Relaxed structures: Pt2Ag3

In Pt2Ag3, every Ag atom was replaced by Ni or Cu. Each began in the structure of Pt2Ag3, and the atoms and the lattice relaxed within its symmetry.

Pt2Ag3 (I4/mmm), relaxed in optB88-vdW (VASP):
{"group": "I4/mmm", "cell": {"a": 2.821, "c": 20.968}, "sites": [["Ag", "2a", 0, 0, 0], ["Ag", "4e", 0, 0, 0.1988], ["Pt", "4e", 0, 0, 0.4001]]}

Pt2Ag3 (I4/mmm), relaxed in mBEEF (VASP):
{"group": "I4/mmm", "cell": {"a": 2.773, "c": 20.875}, "sites": [["Ag", "2a", 0, 0, 0], ["Ag", "4e", 0, 0, 0.1978], ["Pt", "4e", 0, 0, 0.4005]]}

Pt2Ag3 (I4/mmm), relaxed in HSEsol (our DFT code):
{"group": "I4/mmm", "cell": {"a": 2.78, "c": 20.476}, "sites": [["Ag", "2a", 0, 0, 0], ["Ag", "4e", 0, 0, 0.1983], ["Pt", "4e", 0, 0, 0.4003]]}

Pt2Ag3 (I4/mmm), relaxed in LDA (SIESTA):
{"group": "I4/mmm", "cell": {"a": 2.754, "c": 20.38}, "sites": [["Ag", "2a", 0, 0, 0], ["Ag", "4e", 0, 0, 0.1986], ["Pt", "4e", 0, 0, 0.4003]]}

Pt2Ni3 (I4/mmm), spin-polarized, relaxed in PBEsol (our DFT code):
{"group": "I4/mmm", "cell": {"a": 2.659, "c": 17.52}, "sites": [["Ni", "2a", 0, 0, 0], ["Ni", "4e", 0, 0, 0.2058], ["Pt", "4e", 0, 0, 0.3969]]}

Pt2Ni3 (I4/mmm), spin-polarized, relaxed in r2SCAN (our DFT code):
{"group": "I4/mmm", "cell": {"a": 2.683, "c": 17.538}, "sites": [["Ni", "2a", 0, 0, 0], ["Ni", "4e", 0, 0, 0.2064], ["Pt", "4e", 0, 0, 0.3969]]}

Pt2Ni3 (I4/mmm), spin-polarized, relaxed in HSEsol (our DFT code) (doubtful):
{"group": "I4/mmm", "cell": {"a": 2.684, "c": 17.483}, "sites": [["Ni", "2a", 0, 0, 0], ["Ni", "4e", 0, 0, 0.2056], ["Pt", "4e", 0, 0, 0.3966]]}

Pt2Cu3 (I4/mmm), relaxed in PBEsol (our DFT code):
{"group": "I4/mmm", "cell": {"a": 2.757, "c": 16.909}, "sites": [["Cu", "2a", 0, 0, 0], ["Cu", "4e", 0, 0, 0.2053], ["Pt", "4e", 0, 0, 0.3966]]}

Pt2Cu3 (I4/mmm), relaxed in optB88-vdW (VASP):
{"group": "I4/mmm", "cell": {"a": 2.807, "c": 17.14}, "sites": [["Cu", "2a", 0, 0, 0], ["Cu", "4e", 0, 0, 0.2053], ["Pt", "4e", 0, 0, 0.3966]]}

Pt2Cu3 (I4/mmm), relaxed in r2SCAN (our DFT code):
{"group": "I4/mmm", "cell": {"a": 2.777, "c": 16.9}, "sites": [["Cu", "2a", 0, 0, 0], ["Cu", "4e", 0, 0, 0.2055], ["Pt", "4e", 0, 0, 0.3964]]}

Pt2Cu3 (I4/mmm), relaxed in mBEEF (VASP):
{"group": "I4/mmm", "cell": {"a": 2.715, "c": 17.238}, "sites": [["Cu", "2a", 0, 0, 0], ["Cu", "4e", 0, 0, 0.2033], ["Pt", "4e", 0, 0, 0.3975]]}

Pt2Cu3 (I4/mmm), relaxed in HSE06 (our DFT code):
{"group": "I4/mmm", "cell": {"a": 2.768, "c": 17.294}, "sites": [["Cu", "2a", 0, 0, 0], ["Cu", "4e", 0, 0, 0.2042], ["Pt", "4e", 0, 0, 0.397]]}

Pt2Cu3 (I4/mmm), relaxed in HSEsol (our DFT code):
{"group": "I4/mmm", "cell": {"a": 2.747, "c": 16.986}, "sites": [["Cu", "2a", 0, 0, 0], ["Cu", "4e", 0, 0, 0.2048], ["Pt", "4e", 0, 0, 0.3968]]}

Pt2Cu3 (I4/mmm), relaxed in LDA (SIESTA):
{"group": "I4/mmm", "cell": {"a": 2.734, "c": 16.679}, "sites": [["Cu", "2a", 0, 0, 0], ["Cu", "4e", 0, 0, 0.2054], ["Pt", "4e", 0, 0, 0.3966]]}

Pt2Ni3 (I4/mmm), held on the lattice of Pt2Ag3, spin-polarized, relaxed in PBEsol (our DFT code):
{"group": "I4/mmm", "cell": {"a": 2.78, "c": 20.513}, "sites": [["Ni", "2a", 0, 0, 0], ["Ni", "4e", 0, 0, 0.1736], ["Pt", "4e", 0, 0, 0.4103]]}

Pt2Ni3 (I4/mmm), held on the lattice of Pt2Ag3, spin-polarized, relaxed in r2SCAN (our DFT code):
{"group": "I4/mmm", "cell": {"a": 2.797, "c": 20.852}, "sites": [["Ni", "2a", 0, 0, 0], ["Ni", "4e", 0, 0, 0.167], ["Pt", "4e", 0, 0, 0.4127]]}

Pt2Ni3 (I4/mmm), held on the lattice of Pt2Ag3, spin-polarized, relaxed in HSEsol (our DFT code) (doubtful):
{"group": "I4/mmm", "cell": {"a": 2.78, "c": 20.477}, "sites": [["Ni", "2a", 0, 0, 0], ["Ni", "4e", 0, 0, 0.1862], ["Pt", "4e", 0, 0, 0.4048]]}
